Relaxed structures: Cd2Hg2STe3

Biaxial strain was applied to Cd2Hg2STe3 in the (100) plane. Positive strain is tensile. Indices refer to the conventional cell of the ordered crystal (Pm). The atoms and the rest of the lattice relaxed, so that the only stress is the imposed one.

Cd2Hg2STe3 (Pm), relaxed in PBE+D3(BJ) (VASP):
{"group": "Pm", "cell": {"a": 6.337, "b": 4.515, "c": 9.056, "beta": 90.04}, "sites": [["Cd", "1a", 0.987, 0, 0.499], ["Cd", "1b", 0.4841, 0.5, 0.7714], ["Hg", "1a", 0.038, 0, 0.9964], ["Hg", "1b", 0.487, 0.5, 0.2349], ["S", "1b", 0.2506, 0.5, 0.0003], ["Te", "1a", 0.7482, 0, 0.7588], ["Te", "1a", 0.7531, 0, 0.2373], ["Te", "1b", 0.2519, 0.5, 0.5019]]}

Cd2Hg2STe3 (Pm), relaxed in PW91 (SIESTA):
{"group": "Pm", "cell": {"a": 6.429, "b": 4.579, "c": 9.197, "beta": 90.01}, "sites": [["Cd", "1a", 0.9873, 0, 0.4996], ["Cd", "1b", 0.4813, 0.5, 0.772], ["Hg", "1a", 0.0381, 0, 0.9955], ["Hg", "1b", 0.4885, 0.5, 0.2345], ["S", "1b", 0.2504, 0.5, 0.0012], ["Te", "1a", 0.7479, 0, 0.7589], ["Te", "1a", 0.754, 0, 0.2374], ["Te", "1b", 0.2525, 0.5, 0.5009]]}

Cd2Hg2STe3 (Pm), -2.4% biaxial strain in the (100) plane, relaxed in PBEsol (Quantum ESPRESSO):
{"group": "Pm", "cell": {"a": 6.531, "b": 4.388, "c": 8.803, "beta": 90.01}, "sites": [["Cd", "1a", 0.9854, 0, 0.4994], ["Cd", "1b", 0.4849, 0.5, 0.7703], ["Hg", "1a", 0.0402, 0, 0.9973], ["Hg", "1b", 0.4863, 0.5, 0.2342], ["S", "1b", 0.2516, 0.5, 0], ["Te", "1a", 0.749, 0, 0.761], ["Te", "1a", 0.7527, 0, 0.2363], ["Te", "1b", 0.25, 0.5, 0.5014]]}

Cd2Hg2STe3 (Pm), -2.4% biaxial strain in the (100) plane, relaxed in PBE+D3(BJ) (VASP):
{"group": "Pm", "cell": {"a": 6.554, "b": 4.406, "c": 8.839, "beta": 90.19}, "sites": [["Cd", "1a", 0.9838, 0, 0.4956], ["Cd", "1b", 0.4856, 0.5, 0.7733], ["Hg", "1a", 0.041, 0, 0.9931], ["Hg", "1b", 0.4869, 0.5, 0.2411], ["S", "1b", 0.2526, 0.5, 0.0021], ["Te", "1a", 0.7489, 0, 0.7579], ["Te", "1a", 0.7526, 0, 0.2324], ["Te", "1b", 0.2487, 0.5, 0.5045]]}

Cd2Hg2STe3 (Pm), -2.4% biaxial strain in the (100) plane, relaxed in PW91 (SIESTA):
{"group": "Pm", "cell": {"a": 6.645, "b": 4.47, "c": 8.976, "beta": 90.02}, "sites": [["Cd", "1a", 0.9863, 0, 0.4994], ["Cd", "1b", 0.482, 0.5, 0.7719], ["Hg", "1a", 0.0384, 0, 0.9947], ["Hg", "1b", 0.4894, 0.5, 0.2356], ["S", "1b", 0.2512, 0.5, 0.0016], ["Te", "1a", 0.7476, 0, 0.7595], ["Te", "1a", 0.7539, 0, 0.2362], ["Te", "1b", 0.251, 0.5, 0.5013]]}

Cd2Hg2STe3 (Pm), -1.2% biaxial strain in the (100) plane, relaxed in PBEsol (Quantum ESPRESSO):
{"group": "Pm", "cell": {"a": 6.425, "b": 4.442, "c": 8.911, "beta": 90.01}, "sites": [["Cd", "1a", 0.9868, 0, 0.5002], ["Cd", "1b", 0.4843, 0.5, 0.2294], ["Hg", "1a", 0.039, 0, 0.0024], ["Hg", "1b", 0.4864, 0.5, 0.7671], ["S", "1b", 0.2507, 0.5, 0.0001], ["Te", "1a", 0.7487, 0, 0.2396], ["Te", "1a", 0.7528, 0, 0.7624], ["Te", "1b", 0.2514, 0.5, 0.4989]]}

Cd2Hg2STe3 (Pm), -1.2% biaxial strain in the (100) plane, relaxed in PBE+D3(BJ) (VASP):
{"group": "Pm", "cell": {"a": 6.447, "b": 4.461, "c": 8.948, "beta": 90.1}, "sites": [["Cd", "1a", 0.9854, 0, 0.4978], ["Cd", "1b", 0.4847, 0.5, 0.7718], ["Hg", "1a", 0.0395, 0, 0.9952], ["Hg", "1b", 0.487, 0.5, 0.2374], ["S", "1b", 0.2517, 0.5, 0.0009], ["Te", "1a", 0.7485, 0, 0.7588], ["Te", "1a", 0.753, 0, 0.2353], ["Te", "1b", 0.2503, 0.5, 0.5028]]}

Cd2Hg2STe3 (Pm), -1.2% biaxial strain in the (100) plane, relaxed in PW91 (SIESTA):
{"group": "Pm", "cell": {"a": 6.538, "b": 4.524, "c": 9.086, "beta": 90.03}, "sites": [["Cd", "1a", 0.9863, 0, 0.4998], ["Cd", "1b", 0.4814, 0.5, 0.7715], ["Hg", "1a", 0.0388, 0, 0.995], ["Hg", "1b", 0.4892, 0.5, 0.2352], ["S", "1b", 0.2512, 0.5, 0.0013], ["Te", "1a", 0.7476, 0, 0.7595], ["Te", "1a", 0.7543, 0, 0.2367], ["Te", "1b", 0.2512, 0.5, 0.5009]]}

Cd2Hg2STe3 (Pm), +1.2% biaxial strain in the (100) plane, relaxed in PBEsol (Quantum ESPRESSO):
{"group": "Pm", "cell": {"a": 6.208, "b": 4.549, "c": 9.128, "beta": 90.03}, "sites": [["Cd", "1a", 0.9889, 0, 0.4994], ["Cd", "1b", 0.4831, 0.5, 0.2291], ["Hg", "1a", 0.0372, 0, 0.0017], ["Hg", "1b", 0.4867, 0.5, 0.7693], ["S", "1b", 0.2494, 0.5, 0.0003], ["Te", "1a", 0.7483, 0, 0.2403], ["Te", "1a", 0.7529, 0, 0.7603], ["Te", "1b", 0.2536, 0.5, 0.4996]]}

Cd2Hg2STe3 (Pm), +1.2% biaxial strain in the (100) plane, relaxed in PBE+D3(BJ) (VASP):
{"group": "Pm", "cell": {"a": 6.222, "b": 4.569, "c": 9.165, "beta": 90.02}, "sites": [["Cd", "1a", 0.9886, 0, 0.4996], ["Cd", "1b", 0.4833, 0.5, 0.7716], ["Hg", "1a", 0.0366, 0, 0.9968], ["Hg", "1b", 0.4873, 0.5, 0.2332], ["S", "1b", 0.2495, 0.5, 0.0001], ["Te", "1a", 0.7479, 0, 0.7585], ["Te", "1a", 0.7533, 0, 0.2386], ["Te", "1b", 0.2535, 0.5, 0.5014]]}

Cd2Hg2STe3 (Pm), +1.2% biaxial strain in the (100) plane, relaxed in PW91 (SIESTA):
{"group": "Pm", "cell": {"a": 6.316, "b": 4.634, "c": 9.307, "beta": 90.04}, "sites": [["Cd", "1a", 0.9887, 0, 0.4992], ["Cd", "1b", 0.481, 0.5, 0.7731], ["Hg", "1a", 0.0371, 0, 0.9951], ["Hg", "1b", 0.4883, 0.5, 0.2343], ["S", "1b", 0.2495, 0.5, 0.0014], ["Te", "1a", 0.7476, 0, 0.7579], ["Te", "1a", 0.754, 0, 0.2377], ["Te", "1b", 0.2539, 0.5, 0.5012]]}

Cd2Hg2STe3 (Pm), +2.4% biaxial strain in the (100) plane, relaxed in PBEsol (Quantum ESPRESSO):
{"group": "Pm", "cell": {"a": 6.092, "b": 4.603, "c": 9.236, "beta": 90.03}, "sites": [["Cd", "1a", 0.9907, 0, 0.4992], ["Cd", "1b", 0.4825, 0.5, 0.2287], ["Hg", "1a", 0.0356, 0, 0.0014], ["Hg", "1b", 0.4869, 0.5, 0.7703], ["S", "1b", 0.2483, 0.5, 0.0003], ["Te", "1a", 0.7481, 0, 0.241], ["Te", "1a", 0.7529, 0, 0.7594], ["Te", "1b", 0.2551, 0.5, 0.4997]]}

Cd2Hg2STe3 (Pm), +2.4% biaxial strain in the (100) plane, relaxed in PBE+D3(BJ) (VASP):
{"group": "Pm", "cell": {"a": 6.099, "b": 4.623, "c": 9.274, "beta": 90.02}, "sites": [["Cd", "1a", 0.9904, 0, 0.5], ["Cd", "1b", 0.4827, 0.5, 0.7719], ["Hg", "1a", 0.0351, 0, 0.9973], ["Hg", "1b", 0.4875, 0.5, 0.2319], ["S", "1b", 0.2483, 0.5, 0.9999], ["Te", "1a", 0.7477, 0, 0.758], ["Te", "1a", 0.7533, 0, 0.2398], ["Te", "1b", 0.255, 0.5, 0.5011]]}

Cd2Hg2STe3 (Pm), +2.4% biaxial strain in the (100) plane, relaxed in PW91 (SIESTA):
{"group": "Pm", "cell": {"a": 6.201, "b": 4.689, "c": 9.417, "beta": 90.06}, "sites": [["Cd", "1a", 0.9899, 0, 0.4992], ["Cd", "1b", 0.4809, 0.5, 0.7737], ["Hg", "1a", 0.0364, 0, 0.9953], ["Hg", "1b", 0.4881, 0.5, 0.2336], ["S", "1b", 0.2487, 0.5, 0.0014], ["Te", "1a", 0.7473, 0, 0.7574], ["Te", "1a", 0.7538, 0, 0.2382], ["Te", "1b", 0.2549, 0.5, 0.5012]]}

Cd2Hg2STe3 (Pm), +2.4% biaxial strain in the (100) plane, other dimensions held, relaxed in PBEsol (Quantum ESPRESSO):
{"group": "Pm", "cell": {"a": 6.32, "b": 4.603, "c": 9.236, "beta": 90.03}, "sites": [["Cd", "1a", 0.9909, 0, 0.4993], ["Cd", "1b", 0.4836, 0.5, 0.2287], ["Hg", "1a", 0.0333, 0, 0.0013], ["Hg", "1b", 0.4871, 0.5, 0.77], ["S", "1b", 0.2503, 0.5, 0.0004], ["Te", "1a", 0.7485, 0, 0.241], ["Te", "1a", 0.7525, 0, 0.7595], ["Te", "1b", 0.2537, 0.5, 0.4997]]}

Cd2Hg2STe3 (Pm), +2.4% biaxial strain in the (100) plane, other dimensions held, relaxed in PBE+D3(BJ) (VASP):
{"group": "Pm", "cell": {"a": 6.337, "b": 4.623, "c": 9.274, "beta": 90.04}, "sites": [["Cd", "1a", 0.9906, 0, 0.5], ["Cd", "1b", 0.4838, 0.5, 0.7719], ["Hg", "1a", 0.0331, 0, 0.9975], ["Hg", "1b", 0.4876, 0.5, 0.2321], ["S", "1b", 0.2503, 0.5, 0.9996], ["Te", "1a", 0.7481, 0, 0.7581], ["Te", "1a", 0.753, 0, 0.2398], ["Te", "1b", 0.2537, 0.5, 0.501]]}

Cd2Hg2STe3 (Pm), +2.4% biaxial strain in the (100) plane, other dimensions held, relaxed in PW91 (SIESTA):
{"group": "Pm", "cell": {"a": 6.428, "b": 4.689, "c": 9.417, "beta": 90.01}, "sites": [["Cd", "1a", 0.9906, 0, 0.4997], ["Cd", "1b", 0.4812, 0.5, 0.7732], ["Hg", "1a", 0.0338, 0, 0.9954], ["Hg", "1b", 0.4896, 0.5, 0.2329], ["S", "1b", 0.2499, 0.5, 0.0012], ["Te", "1a", 0.7479, 0, 0.7579], ["Te", "1a", 0.7531, 0, 0.239], ["Te", "1b", 0.2539, 0.5, 0.5006]]}
